Crystal record: CaAg2SnS4 (I222)

The starting structure is a calculated one from the Alexandria database (agm002182642).

HSE06: hybrid DFT (VASP), gave the structure
r2SCAN: meta-GGA DFT (VASP), relaxed for itself
PET-OMAD-S: machine-learned potential, relaxed for itself

Computing times, on virtual CPUs of a shared Intel Xeon server
Method | k-points | One run
HSE06 (VASP) | 3×3×3 | 5 min on 4 CPUs
r2SCAN (VASP) | 5×5×5 | 5.6 min on 2 CPUs
LAK (VASP) | 5×5×5 | 14 min on 1 CPU
MGGAC (VASP) | 5×5×5 | 11 min on 1 CPU
PET-OMAD-S | n/a | under 1 s on 1 CPU
One run is the wall time to compute the 8-atom cell from scratch, at fixed geometry with those k-points, plus any analysis of its bands, orbitals and charges, which differs between methods. Semilocal runs correct the energies, forces and stresses of HSE06 (VASP) for a coarse k-mesh, and a single run's time leaves them out.

A machine-learned potential finds that this structure, once disturbed, distorts and gains at least 6 meV per atom. The formation energy's elemental references include the S8 molecule. The HSE06 k-mesh is coarse, which can put its gap about 0.05 eV off.

The crystal is orthorhombic, I222 (No. 23), with a = 6.851 Å, b = 7.224 Å, c = 7.891 Å. Its sites are S 8k (0.300, 0.295, 0.165); Ca 2b (1/2, 0, 0); Ag 4g (0, 0.289, 0); Sn 2c (0, 0, 1/2). Ca has 4 S at 2.85 Å; Sn has 4 S at 2.40 Å.

At 0 K, PET-OMAD-S finds it unstable, with imaginary vibration in a supercell of 64 atoms (down to 64i cm⁻¹).

Property | HSE06 | r2SCAN | PET-OMAD-S
Band gap (eV) | 1.53 | 0.69 | n/a
Formation energy (eV/atom) | −0.760 | −0.811 | −0.685
Volume per atom (Å³) | 24.41 | 23.70 | 22.43
Bulk modulus (GPa) | n/a | n/a | 38
Harmonic-mean electron mass (m_e) | n/a | 0.336 | n/a
Harmonic-mean hole mass (m_e) | n/a | 0.45 | n/a

In HSE06 the conduction edge is mainly S s, S p and Sn s. PBEsol in the program VASP disagrees on the band gap, giving 0.04 eV. Local-orbital AM05 in the program SIESTA disagrees on the band gap, giving 0.14 eV.